Relaxed structures: In2GaAs3

Biaxial strain was applied to In2GaAs3 in the (001) plane. Positive strain is tensile. The atoms and the rest of the lattice relaxed, so that the only stress is the imposed one.

In2GaAs3 (I-4m2), relaxed in PBE (GPAW):
{"group": "I-4m2", "cell": {"a": 4.269, "c": 18.14}, "sites": [["As", "2c", 0, 0.5, 0.25], ["As", "4f", 0, 0.5, 0.5757], ["Ga", "2a", 0, 0, 0], ["In", "4e", 0, 0, 0.3369]]}

In2GaAs3 (I-4m2), -0.8% biaxial strain in the (001) plane, relaxed in PBE (GPAW):
{"group": "I-4m2", "cell": {"a": 4.234, "c": 18.284}, "sites": [["As", "2c", 0, 0.5, 0.25], ["As", "4f", 0, 0.5, 0.5757], ["Ga", "2a", 0, 0, 0], ["In", "4e", 0, 0, 0.3369]]}

In2GaAs3 (I-4m2), -1.6% biaxial strain in the (001) plane, relaxed in PBE (GPAW):
{"group": "I-4m2", "cell": {"a": 4.2, "c": 18.426}, "sites": [["As", "2c", 0, 0.5, 0.25], ["As", "4f", 0, 0.5, 0.5757], ["Ga", "2a", 0, 0, 0], ["In", "4e", 0, 0, 0.3369]]}

In2GaAs3 (I-4m2), -2.4% biaxial strain in the (001) plane, relaxed in PBE (GPAW):
{"group": "I-4m2", "cell": {"a": 4.166, "c": 18.567}, "sites": [["As", "2c", 0, 0.5, 0.25], ["As", "4f", 0, 0.5, 0.5757], ["Ga", "2a", 0, 0, 0], ["In", "4e", 0, 0, 0.3369]]}

In2GaAs3 (I-4m2), -2.4% biaxial strain in the (001) plane, other dimensions held, relaxed in PBE (GPAW):
{"group": "I-4m2", "cell": {"a": 4.166, "c": 18.141}, "sites": [["As", "2c", 0, 0.5, 0.25], ["As", "4f", 0, 0.5, 0.5755], ["Ga", "2a", 0, 0, 0], ["In", "4e", 0, 0, 0.3369]]}
